Crystal record: Sc2InGa2N5 (I4mm)

This crystal was derived from Sc2InAl2N5 (I4mm; itself made from ScN by substitution) by replacing Al by Ga.

Method
The geometry is from HSE06 (our DFT code, 420 eV cutoff) under symmetry constraints. Values from r2SCAN (our DFT code) and the machine-learned potential PET-OMAD-S follow a separate relaxation.

Computing times, on virtual CPUs of a shared AMD EPYC server
Method | k-points | One run
HSE06 (our DFT code) | 8×8×8 | 46 s on 8 CPUs
r2SCAN (our DFT code) | 8×8×8 | 53 s on 1 CPU
MS1 (VASP) | 8×8×8 | not given
HSEsol (our DFT code) | 5×5×5 | 54 s on 2 CPUs
PET-OMAD-S | n/a | under 1 s on 1 CPU
One run is the wall time to compute the 10-atom cell from scratch, at fixed geometry with those k-points, plus any analysis of its bands, orbitals and charges, which differs between methods. Semilocal runs correct the energies, forces and stresses of HSEsol (our DFT code) for a coarse k-mesh, and a single run's time leaves them out.

A machine-learned potential finds that this structure, once disturbed, distorts and gains at least 10 meV per atom.

Properties
Property | HSE06 | r2SCAN | PET-OMAD-S
Band gap (eV) | 1.72 | 1.00 | n/a
Formation energy (eV/atom) | −0.729 | −0.845 | −0.794
Volume per atom (Å³) | 10.89 | 10.98 | 10.89
Harmonic-mean electron mass (m_e) | n/a | 0.130 | n/a
Harmonic-mean hole mass (m_e) | n/a | 0.64 | n/a
Highest TO phonon at Γ (cm⁻¹) | n/a | n/a | 694

In HSE06 the gap is indirect. The hybrid HSEsol in our DFT code disagrees on the harmonic-mean electron mass, giving 0.348 m_e. MS1 typically makes a semiconductor's gap 0.6 eV too narrow. MS1 in the program VASP disagrees on the band gap, giving 0.52 eV.

Stability
At 0 K, PBEsol in our DFT code finds it unstable, with imaginary vibration at the zone centre (down to 64i cm⁻¹).

Structure
The crystal is tetragonal (I4mm). Its primitive cell in POSCAR format:
Sc2InGa2N5
1.0
0 -3.147 0
-3.147 0 0
1.5735 -1.5735 -10.9983
N Ga Sc In
5 2 2 1
Direct
0.9026 0.0974 0.1947
0.305 0.695 0.39
0.6943 0.3057 0.6115
0.0988 0.9012 0.8025
0.5012 0.4988 0.9977
0.4025 0.5975 0.195
0.5979 0.4021 0.8041
0.0004 0.9996 0.9992
0.1952 0.8048 0.6097
0.8022 0.1978 0.3956